Relaxed structures: CdHg4Se2Te3

Hydrostatic pressure was applied to CdHg4Se2Te3. The atoms and the lattice relaxed at each pressure.

CdHg4Se2Te3 (C2/m), at 1.5 GPa, relaxed in r2SCAN (VASP):
{"group": "C2/m", "cell": {"a": 13.858, "b": 4.138, "c": 10.274, "beta": 118.07}, "sites": [["Cd", "2b", 0, 0.5, 0], ["Hg", "4i", 0.0934, 0, 0.3855], ["Hg", "4i", 0.1966, 0.5, 0.8155], ["Se", "4i", 0.105, 0, 0.9112], ["Te", "2d", 0, 0.5, 0.5], ["Te", "4i", 0.1926, 0.5, 0.2873]]}

CdHg4Se2Te3 (C2/m), at 1.5 GPa, relaxed in PBEsol (VASP):
{"group": "C2/m", "cell": {"a": 13.682, "b": 4.107, "c": 10.131, "beta": 118.97}, "sites": [["Cd", "2b", 0, 0.5, 0], ["Hg", "4i", 0.0954, 0, 0.3878], ["Hg", "4i", 0.1959, 0.5, 0.8143], ["Se", "4i", 0.1025, 0, 0.9098], ["Te", "2d", 0, 0.5, 0.5], ["Te", "4i", 0.1968, 0.5, 0.2905]]}

CdHg4Se2Te3 (C2/m), at 3 GPa, relaxed in r2SCAN (VASP):
{"group": "C2/m", "cell": {"a": 13.751, "b": 4.115, "c": 10.195, "beta": 118.37}, "sites": [["Cd", "2b", 0, 0.5, 0], ["Hg", "4i", 0.0945, 0, 0.3867], ["Hg", "4i", 0.196, 0.5, 0.8147], ["Se", "4i", 0.1041, 0, 0.9112], ["Te", "2d", 0, 0.5, 0.5], ["Te", "4i", 0.1942, 0.5, 0.2887]]}

CdHg4Se2Te3 (C2/m), at 3 GPa, relaxed in PBEsol (VASP):
{"group": "C2/m", "cell": {"a": 13.589, "b": 4.082, "c": 10.063, "beta": 119.07}, "sites": [["Cd", "2b", 0, 0.5, 0], ["Hg", "4i", 0.0959, 0, 0.3882], ["Hg", "4i", 0.1956, 0.5, 0.8141], ["Se", "4i", 0.1018, 0, 0.9095], ["Te", "2d", 0, 0.5, 0.5], ["Te", "4i", 0.1977, 0.5, 0.291]]}

CdHg4Se2Te3 (C2/m), at 6 GPa, relaxed in r2SCAN (VASP):
{"group": "C2/m", "cell": {"a": 13.571, "b": 4.072, "c": 10.062, "beta": 118.71}, "sites": [["Cd", "2b", 0, 0.5, 0], ["Hg", "4i", 0.0958, 0, 0.388], ["Hg", "4i", 0.1953, 0.5, 0.8139], ["Se", "4i", 0.1027, 0, 0.9108], ["Te", "2d", 0, 0.5, 0.5], ["Te", "4i", 0.1965, 0.5, 0.2902]]}

CdHg4Se2Te3 (C2/m), at 6 GPa, relaxed in PBEsol (VASP):
{"group": "C2/m", "cell": {"a": 13.427, "b": 4.038, "c": 9.942, "beta": 119.19}, "sites": [["Cd", "2b", 0, 0.5, 0], ["Hg", "4i", 0.0965, 0, 0.3887], ["Hg", "4i", 0.195, 0.5, 0.814], ["Se", "4i", 0.1008, 0, 0.9093], ["Te", "2d", 0, 0.5, 0.5], ["Te", "4i", 0.1992, 0.5, 0.2916]]}
